Computed properties of GeNbO3 (Amm2)

This crystal was derived from GeTiO3 (Amm2; itself made from PbZrO3 by substitution) by replacing Ti by Sn, then replacing Sn by Nb.

Method
VASP relaxed the cell in PBE, with PBE PAW potentials (O, Ge_d, Nb_sv), a 520 eV cutoff, Gaussian smearing of 0.1 eV. A copy was also relaxed with the machine-learned potential SevenNet-0.

Computing times, on virtual CPUs of a shared server
Method | k-points | One run
PBE (VASP) | 9×8×8 | 78 s on 1 CPU
LAK (VASP) | 9×8×8 | 1.7 min on 2 CPUs
SevenNet-0 | n/a | under 1 s on 1 CPU
One run is the wall time to compute the 5-atom cell from scratch, at fixed geometry with those k-points, plus any analysis of its bands, orbitals and charges, which differs between methods.

A machine-learned potential finds that this structure, once disturbed, distorts and gains at least 62 meV per atom. The density of states is a broadened average over interpolated bands, and can be 20% or more from the value at the Fermi level itself.

Structure
The crystal is orthorhombic (Amm2). Its primitive cell in POSCAR format:
GeNbO3
1.0
4.1314 0 0
0 2.8306 2.8961
0 -2.8306 2.8961
O Nb Ge
3 1 1
Direct
0.5 0.0461 0.5635
0.5 0.5635 0.0461
0 0.5627 0.5627
0.5 0.5336 0.5336
0 0.901 0.901

Stability
At 0 K, SevenNet-0 finds it unstable, with imaginary vibration at the zone centre (down to 140i cm⁻¹).

Properties
Formation energy (eV/atom): PBE gives −1.835, SevenNet-0 gives −1.803
Volume per atom (Å³): PBE gives 13.55, SevenNet-0 gives 13.95
Density of states at E_F (states/eV per atom): PBE gives 0.37

It has no band gap in PBE, and the states at the Fermi level are mainly Nb d.